Relaxed structures: Ta4WN4Cl4

Hydrostatic pressure was applied to Ta4WN4Cl4. The atoms and the lattice relaxed at each pressure.

Ta4WN4Cl4 (P3m1), at 2 GPa, relaxed in rev-vdW-DF2 (VASP):
{"group": "P3m1", "cell": {"a": 3.106, "c": 25.687}, "sites": [["Cl", "1b", "1/3", "2/3", 0.4274], ["Cl", "1b", "1/3", "2/3", 0.8328], ["Cl", "1c", "2/3", "1/3", 0.0452], ["Cl", "1c", "2/3", "1/3", 0.6192], ["N", "1b", "1/3", "2/3", 0.2555], ["N", "1b", "1/3", "2/3", 0.9423], ["N", "1c", "2/3", "1/3", 0.1545], ["N", "1c", "2/3", "1/3", 0.7293], ["Ta", "1a", 0, 0, 0.118], ["Ta", "1a", 0, 0, 0.2869], ["Ta", "1a", 0, 0, 0.6928], ["Ta", "1a", 0, 0, 0.9053], ["W", "1a", 0, 0, 0.4908]]}

Ta4WN4Cl4 (P3m1), at 4 GPa, relaxed in rev-vdW-DF2 (VASP):
{"group": "P3m1", "cell": {"a": 3.096, "c": 25.029}, "sites": [["Cl", "1b", "1/3", "2/3", 0.4264], ["Cl", "1b", "1/3", "2/3", 0.8312], ["Cl", "1c", "2/3", "1/3", 0.0451], ["Cl", "1c", "2/3", "1/3", 0.6158], ["N", "1b", "1/3", "2/3", 0.2563], ["N", "1b", "1/3", "2/3", 0.9435], ["N", "1c", "2/3", "1/3", 0.157], ["N", "1c", "2/3", "1/3", 0.7289], ["Ta", "1a", 0, 0, 0.1193], ["Ta", "1a", 0, 0, 0.2886], ["Ta", "1a", 0, 0, 0.6913], ["Ta", "1a", 0, 0, 0.9052], ["W", "1a", 0, 0, 0.4913]]}

Ta4WN4Cl4 (P3m1), at 6 GPa, relaxed in rev-vdW-DF2 (VASP):
{"group": "P3m1", "cell": {"a": 3.096, "c": 23.953}, "sites": [["Cl", "1b", "1/3", "2/3", 0.4342], ["Cl", "1b", "1/3", "2/3", 0.8258], ["Cl", "1c", "2/3", "1/3", 0.0458], ["Cl", "1c", "2/3", "1/3", 0.5997], ["N", "1b", "1/3", "2/3", 0.2626], ["N", "1b", "1/3", "2/3", 0.9429], ["N", "1c", "2/3", "1/3", 0.1623], ["N", "1c", "2/3", "1/3", 0.7209], ["Ta", "1a", 0, 0, 0.123], ["Ta", "1a", 0, 0, 0.2959], ["Ta", "1a", 0, 0, 0.6833], ["Ta", "1a", 0, 0, 0.9028], ["W", "1a", 0, 0, 0.5007]]}
